Mo2Si5C7 (R3m)

The starting structure is that of SiC (R3m), with 2/7 of the Si replaced by Mo in one ordered arrangement.

Method
VASP relaxed the cell in PBEsol, with PBE PAW potentials (C, Si, Mo_sv), a 520 eV cutoff, Gaussian smearing of 0.1 eV. A copy was also relaxed with the machine-learned potential PET-OMAD-S.

Computing times, on virtual CPUs of a shared server
Method | k-points | One run
PBEsol (VASP) | 11×11×11 | 2.8 min on 6 CPUs
LAK (VASP) | 11×11×11 | 14 min on 6 CPUs
PET-OMAD-S | n/a | under 1 s on 1 CPU
One run is the wall time to compute the 14-atom cell from scratch, at fixed geometry with those k-points, plus any analysis of its bands, orbitals and charges, which differs between methods.

The density of states is a broadened average over interpolated bands, and can be 20% or more from the value at the Fermi level itself. The formation energy's elemental references include diamond-cubic C. The k-mesh alone can make changes of about 3% in the density of states, so its trend here is hardly resolved.

Structure
The crystal is trigonal (R3m). Its primitive cell in fractional coordinates:
a, b, c = 3.092, 3.092, 18.634 Å; α, β, γ = 94.76°, 94.76°, 60°
C 0.1559 0.1559 0.4677
C 0.2539 0.2539 0.7616
C 0.3895 0.3895 0.1684
C 0.5421 0.5421 0.6264
C 0.6777 0.6777 0.0331
C 0.7681 0.7681 0.3044
C 0.9658 0.9658 0.8974
Si 0.2881 0.2881 0.8643
Si 0.4239 0.4239 0.2716
Si 0.576 0.576 0.7281
Si 0.7118 0.7118 0.1355
Si 0 0 0.9999
Mo 0.1914 0.1914 0.5743
Mo 0.8058 0.8058 0.4173

Properties
Method | Formation energy (eV/atom) | Volume per atom (Å³) | Bulk modulus (GPa) | Density of states within 0.4 eV of E_F (states/eV per atom)
PBEsol | 0.005 | 10.97 | n/a | 0.27
PET-OMAD-S | 0.000 | 10.96 | 217 | n/a

It has no band gap in PBEsol, and the states at the Fermi level are mainly Mo d.

Stability
At 0 K, PET-OMAD-S finds no imaginary vibration in a supercell of 56 atoms.